Relaxed structures: WV2O6

In WV2O6, one V atom in 8 was replaced by As or Ir. All runs used one cell of 36 atoms, in which the atoms and the lattice relaxed.

As substituting for V in WV2O6 (P42/mnm), 1 in 8, spin-polarized, relaxed in r2SCAN:
36
Lattice="-4.6233 4.6233 0 -4.6711 -4.6711 -0.0179 4.6644 0.0411 8.9747" pbc="T T T"
W -4.657 -0.035 0.008
O -0.951 0.955 1.24
O -3.666 3.671 1.24
V -2.372 -2.374 1.384
O -3.756 -0.944 1.427
O -5.566 0.866 1.427
V -2.316 2.306 1.433
O -3.276 -3.277 3.048
O -1.583 -1.585 3.01
O -6.065 -1.443 3.033
V -4.638 -0.016 3.013
O -3.216 1.406 3.065
As 0.141 0.139 3.167
O -3.692 -0.967 4.513
O 0.97 -0.86 4.547
O -5.589 0.93 4.513
O -0.858 0.969 4.547
W -2.292 2.33 4.491
W -2.254 -2.256 4.558
O -1.359 -1.361 5.927
V -4.644 -0.022 5.94
O -3.209 1.413 5.87
O -1.399 3.223 5.906
O 1.421 1.42 5.952
V 0.069 0.067 6.097
O -0.919 -3.736 7.399
O -3.734 -0.92 7.399
V -2.333 -2.335 7.48
V -2.309 2.312 7.511
O 0.95 -0.913 7.558
O -0.912 0.948 7.558
O -1.36 -1.362 8.903
O -3.267 1.355 8.917
O 1.386 1.384 8.933
O -1.352 3.27 8.944
W 0.014 4.636 8.956

As substituting for V in WV2O6 (P42/mnm), 1 in 8, spin-polarized, relaxed in HSE06:
36
Lattice="-4.6013 4.6013 0 -4.6537 -4.6537 -0.0081 4.6351 0.0337 9.0925" pbc="T T T"
W -4.639 -0.039 0.016
O -0.907 0.961 1.258
O -3.639 3.693 1.258
O -3.736 -0.924 1.443
O -5.523 0.864 1.443
V -2.408 -2.41 1.456
V -2.307 2.293 1.464
V -4.622 -0.022 3.05
O -3.282 -3.283 3.135
O -1.593 -1.595 3.095
O -6.053 -1.453 3.088
O -3.198 1.402 3.111
As 0.128 0.126 3.199
W -2.255 -2.256 4.624
O -3.684 -0.978 4.567
O 0.957 -0.872 4.583
O -5.578 0.916 4.567
O -0.87 0.956 4.583
W -2.287 2.313 4.551
O -3.199 1.401 5.894
O -1.38 -1.382 6.001
V -4.628 -0.028 6.039
O 1.418 1.416 6.014
O -1.413 3.187 5.956
V 0.06 0.059 6.141
O -0.903 -3.72 7.553
V -2.334 -2.335 7.577
O -3.718 -0.904 7.553
V -2.326 2.274 7.575
O 0.927 -0.886 7.668
O -0.885 0.925 7.668
O -1.341 -1.343 9.047
O -3.231 1.369 9.043
O 1.367 1.366 9.074
O -1.34 3.26 9.067
W -0.027 4.573 9.081

As substituting for V in WV2O6 (P42/mnm), 1 in 8, spin-polarized, relaxed in HSEsol:
36
Lattice="-4.5663 4.5663 0 -4.6143 -4.6143 -0.0064 4.5963 0.03 9.0117" pbc="T T T"
W -4.603 -0.038 0.015
O -0.899 0.953 1.263
O -3.612 3.666 1.263
V -2.378 -2.38 1.447
O -3.698 -0.915 1.437
O -5.479 0.866 1.437
V -2.289 2.276 1.457
V -4.594 -0.029 3.021
O -3.249 -3.25 3.103
O -1.567 -1.569 3.063
O -6.003 -1.438 3.054
O -3.182 1.383 3.08
As 0.122 0.12 3.156
O -3.658 -0.967 4.531
O 0.945 -0.868 4.542
O -5.532 0.907 4.531
O -0.866 0.943 4.542
W -2.283 2.282 4.514
W -2.236 -2.238 4.586
O -3.183 1.382 5.853
O -1.403 3.162 5.91
O -1.364 -1.365 5.963
V -4.602 -0.037 5.982
O 1.399 1.398 5.96
V 0.056 0.054 6.086
O -0.9 -3.687 7.475
V -2.315 -2.317 7.508
O -3.685 -0.902 7.475
V -2.304 2.261 7.501
O 0.926 -0.883 7.597
O -0.881 0.925 7.597
O -1.333 -1.335 8.97
O -3.209 1.355 8.961
O 1.364 1.362 8.993
O -1.333 3.232 8.984
W -0.022 4.543 8.995

Ir substituting for V in WV2O6 (P42/mnm), 1 in 8, spin-polarized, relaxed in r2SCAN:
36
Lattice="-4.6482 4.6482 0 -4.6404 -4.6404 0 4.6443 -0.0039 8.8259" pbc="T T T"
O -3.281 -3.281 0.038
O -1.36 -1.36 0.038
W -4.644 0.004 0
W 0 0 0.026
O -3.73 -0.91 1.431
O -5.558 0.918 1.431
O -0.986 0.986 1.374
O -3.662 3.662 1.374
V -2.32 -2.32 1.459
V -2.324 2.324 1.477
Ir 0 0 2.874
O -3.223 -3.223 2.983
O -6.036 -1.387 3.009
O -1.417 -1.417 2.983
V -4.644 0.004 2.985
O -3.253 1.395 3.009
W -2.32 -2.32 4.43
O 0.939 -0.939 4.397
O -0.939 0.939 4.397
W -2.324 2.324 4.413
O -3.69 -0.95 4.453
O -5.598 0.958 4.453
O -1.388 -1.388 5.823
V -4.644 0.004 5.84
O -3.23 1.418 5.826
O 1.388 1.388 5.823
O -1.418 3.23 5.826
V 0 0 5.906
O -0.895 -3.745 7.388
V -2.32 -2.32 7.355
O -3.745 -0.895 7.388
O 0.937 -0.937 7.425
O -0.937 0.937 7.425
V -2.324 2.324 7.372
O -1.365 -1.365 8.805
O 1.365 1.365 8.805

Ir substituting for V in WV2O6 (P42/mnm), 1 in 8, spin-polarized, relaxed in PBEsol:
36
Lattice="-4.6672 4.6672 0 -4.6547 -4.6547 0 4.661 -0.0063 8.5203" pbc="T T T"
O -3.277 -3.277 0.039
O -1.378 -1.378 0.039
W 0 0 0.056
O -1.019 1.019 1.345
O -3.648 3.648 1.345
V -2.327 -2.327 1.44
O -3.708 -0.947 1.421
O -5.614 0.959 1.421
V -2.334 2.334 1.448
O -3.258 -3.258 2.826
O -1.396 -1.396 2.826
V -4.661 0.006 2.839
Ir 0 0 2.765
O -6.034 -1.367 2.854
O -3.288 1.38 2.854
W -2.327 -2.327 4.259
O -3.7 -0.955 4.266
O 0.946 -0.946 4.269
O -0.946 0.946 4.269
O -5.622 0.967 4.266
W -2.334 2.334 4.267
V -4.661 0.006 5.637
O -1.367 -1.367 5.673
O -3.282 1.385 5.667
O 1.367 1.367 5.673
O -1.385 3.282 5.667
V 0 0 5.795
O -0.911 -3.744 7.12
V -2.327 -2.327 7.081
O 0.981 -0.981 7.107
O -3.744 -0.911 7.12
O -0.981 0.981 7.107
V -2.334 2.334 7.117
O -1.37 -1.37 8.49
W 0 0 8.51
O 1.37 1.37 8.49

Ir substituting for V in WV2O6 (P42/mnm), 1 in 8, spin-polarized, relaxed in HSE06:
36
Lattice="-4.6248 4.6248 0 -4.6245 -4.6245 0 4.6247 -0.0002 8.9379" pbc="T T T"
O -3.275 -3.275 0.025
O -1.349 -1.349 0.025
W -4.625 0 0.002
W 0 0 0.013
O -3.718 -0.906 1.425
O -5.531 0.907 1.425
O -0.951 0.951 1.387
O -3.674 3.674 1.387
V -2.312 -2.312 1.485
V -2.312 2.312 1.498
Ir 0 0 2.936
V -4.625 0 2.999
O -3.209 -3.209 3.054
O -6.023 -1.398 3.06
O -1.416 -1.416 3.054
O -3.226 1.398 3.06
O 0.941 -0.941 4.447
O -0.941 0.941 4.447
W -2.312 -2.312 4.469
O -3.675 -0.949 4.509
O -5.574 0.949 4.509
W -2.312 2.312 4.48
O -1.404 -1.404 5.884
V -4.625 0 5.928
O -3.197 1.427 5.883
O 1.404 1.404 5.884
O -1.427 3.197 5.883
V 0 0 5.952
O -0.89 -3.734 7.508
V -2.312 -2.312 7.451
O -3.734 -0.89 7.508
O 0.911 -0.911 7.526
O -0.911 0.911 7.526
V -2.312 2.312 7.459
O -1.353 -1.353 8.928
O 1.353 1.353 8.928

Ir substituting for V in WV2O6 (P42/mnm), 1 in 8, spin-polarized, relaxed in HSEsol:
36
Lattice="-4.5957 4.5957 0 -4.5938 -4.5938 0 4.5948 -0.0009 8.8496" pbc="T T T"
O -3.252 -3.252 0.03
O -1.342 -1.342 0.03
W -4.595 0.001 0.004
W 0 0 0.027
O -3.689 -0.905 1.417
O -5.501 0.907 1.417
O -0.959 0.959 1.377
O -3.637 3.637 1.377
V -2.297 -2.297 1.476
V -2.298 2.298 1.488
Ir 0 0 2.891
O -3.192 -3.192 3.015
O -5.978 -1.382 3.025
O -1.402 -1.402 3.015
V -4.595 0.001 2.97
O -3.212 1.384 3.025
W -2.297 -2.297 4.425
O 0.932 -0.932 4.394
O -0.932 0.932 4.394
W -2.298 2.298 4.435
O -3.652 -0.941 4.465
O -5.537 0.943 4.465
O -1.389 -1.389 5.83
O -3.181 1.414 5.831
O 1.389 1.389 5.83
O -1.414 3.181 5.831
V -4.595 0.001 5.874
V 0 0 5.895
O -0.886 -3.708 7.429
V -2.297 -2.297 7.376
O -3.708 -0.886 7.429
O 0.911 -0.911 7.447
O -0.911 0.911 7.447
V -2.298 2.298 7.386
O -1.346 -1.346 8.84
O 1.346 1.346 8.84
